Relaxed structures: GaAl2As3

In GaAl2As3, one Al atom in 10 was replaced by Be, Cd or In. All runs used one cell of 30 atoms, in which the atoms and the lattice relaxed.

Be substituting for Al in GaAl2As3 (Cm), 1 in 10, relaxed in r2SCAN (VASP):
30
Lattice="-5.9784 -5.9814 -2.83 -5.9779 5.9806 -2.8294 7.9626 0 -5.642" pbc="T T T"
As -2.008 -0.001 -9.896
Al -1.985 -1.994 -8.473
Al -1.996 2.028 -8.511
As -0.019 -5.969 -7.058
As -3.991 -1.995 -7.065
As 0.015 -1.993 -7.052
As 4.099 -1.996 -7.148
As -3.98 1.994 -7.063
As -0.019 1.982 -7.057
As 3.969 1.994 -7.068
Ga -7.969 0.043 -5.682
Ga 3.982 -0.041 -5.688
Al -0.018 3.988 -5.652
Al -3.945 -3.984 -5.624
Al -0.035 -3.981 -5.61
Ga -3.942 -0.004 -5.629
Ga -0.038 -0.005 -5.608
Al -4.036 3.986 -5.63
As -6.109 3.984 -4.323
As -5.978 -3.99 -4.246
As -1.996 -3.864 -4.151
As -5.977 0.001 -4.244
As 1.998 -0.001 -4.23
As -2.016 3.988 -4.233
As -1.998 -0.12 -4.145
Al -5.991 2.025 -2.858
Ga -5.988 5.943 -2.864
Al -5.929 -1.994 -2.815
Be -1.988 -1.992 -2.825
Al -1.993 1.957 -2.844

Be substituting for Al in GaAl2As3 (Cm), 1 in 10, relaxed in PBEsol (GPAW) (doubtful: it relaxed to a cell whose proportions differ from the given one's by over 8%):
30
Lattice="-5.9881 -5.9914 -2.8356 -5.9879 5.991 -2.8354 7.9747 0.0001 -5.6512" pbc="T T T"
As -2.014 -0.002 -9.912
Al -1.986 -1.998 -8.486
Al -2.001 2.036 -8.531
As 4.122 -2.002 -7.175
As -0.022 -5.976 -7.069
As -3.999 -2 -7.078
As 0.019 -2 -7.063
As -3.986 1.999 -7.076
As -0.022 1.984 -7.072
As 3.975 2.001 -7.083
Ga -7.984 0.048 -5.696
Ga 3.986 -0.045 -5.704
Al -0.02 3.995 -5.665
Al -3.946 -3.991 -5.634
Al -0.038 -3.989 -5.614
Ga -3.944 -0.003 -5.633
Ga -0.043 -0.005 -5.614
Al -4.048 3.993 -5.639
As -5.987 -3.993 -4.257
As -6.135 3.989 -4.343
As -5.988 0.001 -4.249
As 2.003 -0.002 -4.235
As -2.022 3.994 -4.243
As -1.999 -3.852 -4.148
As -2.001 -0.134 -4.136
Al -6.001 2.033 -2.865
Al -1.995 1.959 -2.853
Ga -6 5.95 -2.873
Al -5.933 -1.998 -2.818
Be -1.991 -1.996 -2.831

Cd substituting for Al in GaAl2As3 (Cm), 1 in 10, relaxed in r2SCAN (VASP):
30
Lattice="-6.0491 -6.0255 -2.8672 -6.0487 6.0254 -2.8677 8.0502 0.0005 -5.7029" pbc="T T T"
As -2.011 0.021 -9.983
Al -2.044 -2.007 -8.583
Al 1.973 -2.006 -8.556
Al -2.038 2.02 -8.545
As -0.052 -2.007 -7.157
As -4.076 2.023 -7.161
As 0.009 2.034 -7.169
As 0.008 6.006 -7.163
As -4.039 -2.006 -7.143
As 3.896 -2.008 -7.065
As 4.033 1.988 -7.116
Ga -0.018 0.017 -5.751
Al -4.055 -4.031 -5.731
Al -0.015 -4.03 -5.745
Ga -12.054 -0.003 -5.726
Ga -8.059 -0.004 -5.731
Ga -4.051 0.023 -5.736
Ga 4.007 -0.012 -5.678
Al -4.012 4.019 -5.708
Al 0.017 4.018 -5.71
As -2.034 -4.125 -4.387
As -2.035 0.099 -4.376
As -6.054 -4.018 -4.288
As -6.053 0.003 -4.29
As 1.966 -0.006 -4.286
As -1.993 4.009 -4.294
As -5.939 4.015 -4.226
Al -6.005 2.009 -2.856
Al -2.012 2.008 -2.854
Cd -2.011 -2.016 -2.846

Cd substituting for Al in GaAl2As3 (Cm), 1 in 10, relaxed in PBEsol (GPAW) (doubtful: it relaxed to a cell whose proportions differ from the given one's by over 8%):
30
Lattice="-6.0581 -6.0326 -2.8729 -6.0589 6.0339 -2.874 8.0618 0 -5.7124" pbc="T T T"
As -2.016 0.023 -10
Al -2.049 -2.01 -8.601
Al 1.977 -2.009 -8.57
Al -2.042 2.027 -8.562
As -4.045 -2.01 -7.156
As -0.053 -2.011 -7.171
As -4.083 2.029 -7.177
As 0.008 2.039 -7.183
As 0.007 6.014 -7.174
As 3.92 -2.013 -7.093
As 4.038 1.991 -7.131
Al -0.017 -4.034 -5.755
Ga -0.021 0.018 -5.758
Al -4.059 -4.035 -5.74
Ga -12.072 -0.004 -5.741
Ga -8.072 -0.001 -5.744
Ga -4.056 0.024 -5.744
Ga 4.013 -0.014 -5.687
Al -4.02 4.024 -5.718
Al 0.016 4.023 -5.719
As -2.036 -4.108 -4.384
As -2.038 0.08 -4.366
As -6.064 -4.02 -4.298
As -6.064 0.003 -4.297
As 1.969 -0.007 -4.291
As -5.968 4.017 -4.252
As -1.999 4.013 -4.303
Cd -2.016 -2.02 -2.852
Al -6.015 2.014 -2.864
Al -2.015 2.01 -2.86

In substituting for Al in GaAl2As3 (Cm), 1 in 10, relaxed in r2SCAN (VASP):
30
Lattice="-6.0468 -6.0475 -2.8496 -6.0464 6.0472 -2.8498 8.0623 0.0004 -5.6997" pbc="T T T"
Ga -4.004 0.011 -11.384
As -2 0.012 -9.955
Al -2.03 -2.016 -8.552
Al 1.978 -2.015 -8.544
Al -2.026 2.009 -8.519
Al 2.043 2.004 -8.533
As -4.029 -2.016 -7.119
As -0.031 -2.018 -7.131
As -4.055 2.021 -7.13
As 0.016 2.036 -7.142
As 4.045 2.006 -7.11
As 0.017 6.032 -7.135
As 3.916 -2.016 -7.047
Al -4.057 -4.042 -5.712
Al 0.005 -4.045 -5.731
Ga -8.06 -0.024 -5.7
Ga -4.056 0.014 -5.715
Ga 0.005 0.015 -5.737
Ga 4.019 0.009 -5.668
Al -3.997 4.033 -5.703
Al 0.019 4.032 -5.696
As -2.02 -4.143 -4.36
As -2.019 0.107 -4.352
As -6.049 -4.028 -4.269
As -6.05 -0.002 -4.266
As 1.988 0 -4.273
As -1.991 4.026 -4.28
As -5.924 4.029 -4.203
In -2.014 -2.018 -2.849
Al -2.012 2.035 -2.846

In substituting for Al in GaAl2As3 (Cm), 1 in 10, relaxed in PBEsol (GPAW) (doubtful: it relaxed to a cell whose proportions differ from the given one's by over 8%):
30
Lattice="-6.058 -6.0593 -2.8548 -6.0578 6.0594 -2.8554 8.0772 0.0004 -5.7103" pbc="T T T"
Ga -4.013 0.012 -11.407
As -2.004 0.012 -9.972
Al -2.034 -2.02 -8.57
Al 1.982 -2.019 -8.56
Al 2.045 2.009 -8.551
Al -2.029 2.014 -8.536
As 0.016 2.042 -7.156
As -4.036 -2.022 -7.133
As -0.031 -2.022 -7.146
As 3.931 -2.023 -7.066
As -4.062 2.027 -7.145
As 4.051 2.011 -7.125
As 0.017 6.044 -7.144
Al 0.006 -4.051 -5.742
Al -4.064 -4.048 -5.722
Ga -8.074 -0.021 -5.711
Ga -4.062 0.013 -5.725
Ga 0.005 0.015 -5.746
Ga 4.028 0.008 -5.679
Al -4.005 4.04 -5.715
Al 0.018 4.039 -5.705
As -2.023 -4.141 -4.365
As -2.022 0.1 -4.351
As -6.061 -4.033 -4.278
As -6.061 -0.002 -4.272
As 1.993 0 -4.278
As -1.996 4.033 -4.289
As -5.942 4.035 -4.218
In -2.018 -2.023 -2.854
Al -2.017 2.039 -2.85
